Relaxed structures: RuCu2Al6

The amount of Pb in RuCu2Al6 was varied, by putting it in place of one Al atom (next to 2 Cu and 2 Ru) in cells of 36 and 18 atoms. In each cell the atoms and the lattice relaxed.

Pb substituting for Al (next to 2 Cu and 2 Ru) in RuCu2Al6 (Cmmm), 4.17% Pb, relaxed in PBEsol (GPAW):
36
Lattice="-0.0106 8.2247 -0.0023 8.2247 -0.0106 -0.0023 -2.0512 -2.0512 -8.7487" pbc="T T T"
Al 2.038 0.019 -7.299
Al 6.197 0.069 -7.284
Al 4.121 2.031 -7.307
Al -0.012 2.07 -7.299
Al 6.249 4.023 -7.301
Al 1.977 4.085 -7.316
Pb 4.179 6.092 -7.301
Al 0.016 6.161 -7.293
Cu 0.002 0.009 -5.806
Ru 4.107 0.05 -5.772
Ru 0 4.123 -5.799
Cu 4.107 4.013 -5.737
Al 2.051 0.014 -4.379
Al 6.17 0.004 -4.384
Al -0.004 2.074 -4.376
Al 2.042 4.108 -4.37
Al 6.179 4.115 -4.361
Al -0.024 6.178 -4.377
Al 4.106 2.035 -4.319
Al 4.101 6.191 -4.311
Cu 2.038 2.07 -2.924
Cu 6.173 2.064 -2.912
Cu 2.034 6.16 -2.939
Cu 6.156 6.167 -2.927
Al 2.074 0.003 -1.53
Al 6.142 -0.003 -1.54
Al 0.001 2.067 -1.478
Al 4.094 2.058 -1.47
Al 2.035 4.113 -1.473
Al 6.155 4.122 -1.474
Al -0.017 6.154 -1.49
Al 4.094 6.163 -1.467
Cu 0.096 0.002 -0.112
Ru 4.059 0.002 -0.077
Ru -0.015 4.109 -0.05
Cu 4.1 4.106 -0.042

Pb substituting for Al (next to 2 Cu and 2 Ru) in RuCu2Al6 (Cmmm), 8.33% Pb, relaxed in PBEsol (GPAW) (doubtful):
18
Lattice="4.1183 4.1183 -0.006 -4.1548 4.1548 0 -2.0655 -2.0655 8.8023" pbc="T T T"
Al -0.043 2.1 1.458
Al -2.073 4.13 1.458
Pb 2.122 4.053 1.455
Al 0.03 6.145 1.455
Ru -2.082 2.139 3
Cu -2.105 6.123 3.034
Al -4.144 2.101 4.41
Al -0.02 2.077 4.398
Al -2.085 0.05 4.468
Al -2.107 4.136 4.451
Cu -0.024 0.015 5.86
Cu -0.032 4.142 5.856
Al -2.085 0.012 7.321
Al -4.144 2.098 7.268
Al -0.058 2.076 7.251
Al -2.11 4.136 7.309
Cu -6.131 2.097 8.685
Ru -2.147 2.073 8.719
